Relaxed structures: Ta2O5

Biaxial strain was applied to Ta2O5 in the (001) plane. Positive strain is tensile. The atoms and the rest of the lattice relaxed, so that the only stress is the imposed one.

Ta2O5 (Pmm2), unstable to distortion according to a learned potential, relaxed in LDA (VASP):
{"group": "Pmm2", "cell": {"a": 3.813, "b": 7.243, "c": 6.16}, "sites": [["O", "1a", 0, 0, 0.1148], ["O", "1b", 0, 0.5, 0.8626], ["O", "1c", 0.5, 0, 0.4262], ["O", "1d", 0.5, 0.5, 0.5635], ["O", "2g", 0, 0.1742, 0.7027], ["O", "2g", 0, 0.2965, 0.3311], ["O", "2h", 0.5, 0.2769, 0.0255], ["Ta", "1a", 0, 0, 0.459], ["Ta", "1b", 0, 0.5, 0.5315], ["Ta", "2g", 0, 0.2525, 0.999]]}

Ta2O5 (Pmm2), -1.6% biaxial strain in the (001) plane, relaxed in LDA (VASP):
{"group": "Pmm2", "cell": {"a": 3.752, "b": 7.127, "c": 6.227}, "sites": [["O", "1a", 0, 0, 0.1113], ["O", "1b", 0, 0.5, 0.8567], ["O", "1c", 0.5, 0, 0.4156], ["O", "1d", 0.5, 0.5, 0.5705], ["O", "2g", 0, 0.174, 0.7034], ["O", "2g", 0, 0.2936, 0.3319], ["O", "2h", 0.5, 0.2869, 0.0341], ["Ta", "1a", 0, 0, 0.4579], ["Ta", "1b", 0, 0.5, 0.5293], ["Ta", "2g", 0, 0.2536, 0.997]]}

Ta2O5 (Pmm2), -0.8% biaxial strain in the (001) plane, relaxed in LDA (VASP):
{"group": "Pmm2", "cell": {"a": 3.783, "b": 7.185, "c": 6.191}, "sites": [["O", "1a", 0, 0, 0.1132], ["O", "1b", 0, 0.5, 0.8595], ["O", "1c", 0.5, 0, 0.4211], ["O", "1d", 0.5, 0.5, 0.5667], ["O", "2g", 0, 0.174, 0.7032], ["O", "2g", 0, 0.2949, 0.3316], ["O", "2h", 0.5, 0.282, 0.0298], ["Ta", "1a", 0, 0, 0.4581], ["Ta", "1b", 0, 0.5, 0.5305], ["Ta", "2g", 0, 0.253, 0.998]]}

Ta2O5 (Pmm2), +0.8% biaxial strain in the (001) plane, relaxed in LDA (VASP):
{"group": "Pmm2", "cell": {"a": 3.844, "b": 7.301, "c": 6.129}, "sites": [["O", "1a", 0, 0, 0.1168], ["O", "1b", 0, 0.5, 0.866], ["O", "1c", 0.5, 0, 0.4311], ["O", "1d", 0.5, 0.5, 0.5611], ["O", "2g", 0, 0.1748, 0.7018], ["O", "2g", 0, 0.2988, 0.3301], ["O", "2h", 0.5, 0.2715, 0.021], ["Ta", "1a", 0, 0, 0.4602], ["Ta", "1b", 0, 0.5, 0.5328], ["Ta", "2g", 0, 0.252, 0.0002]]}

Ta2O5 (Pmm2), +1.6% biaxial strain in the (001) plane, relaxed in LDA (VASP):
{"group": "Pmm2", "cell": {"a": 3.874, "b": 7.359, "c": 6.101}, "sites": [["O", "1a", 0, 0, 0.1191], ["O", "1b", 0, 0.5, 0.8701], ["O", "1c", 0.5, 0, 0.4357], ["O", "1d", 0.5, 0.5, 0.5601], ["O", "2g", 0, 0.1762, 0.7001], ["O", "2g", 0, 0.3021, 0.3284], ["O", "2h", 0.5, 0.2656, 0.0164], ["Ta", "1a", 0, 0, 0.4622], ["Ta", "1b", 0, 0.5, 0.5343], ["Ta", "2g", 0, 0.2514, 0.0014]]}

Ta2O5 (Pmm2), +1.6% biaxial strain in the (001) plane, other dimensions held, relaxed in LDA (VASP):
{"group": "Pmm2", "cell": {"a": 3.874, "b": 7.359, "c": 6.16}, "sites": [["O", "1a", 0, 0, 0.1201], ["O", "1b", 0, 0.5, 0.8688], ["O", "1c", 0.5, 0, 0.4362], ["O", "1d", 0.5, 0.5, 0.5602], ["O", "2g", 0, 0.1755, 0.7011], ["O", "2g", 0, 0.3022, 0.328], ["O", "2h", 0.5, 0.2655, 0.0168], ["Ta", "1a", 0, 0, 0.4631], ["Ta", "1b", 0, 0.5, 0.5327], ["Ta", "2g", 0, 0.2512, 0.0005]]}
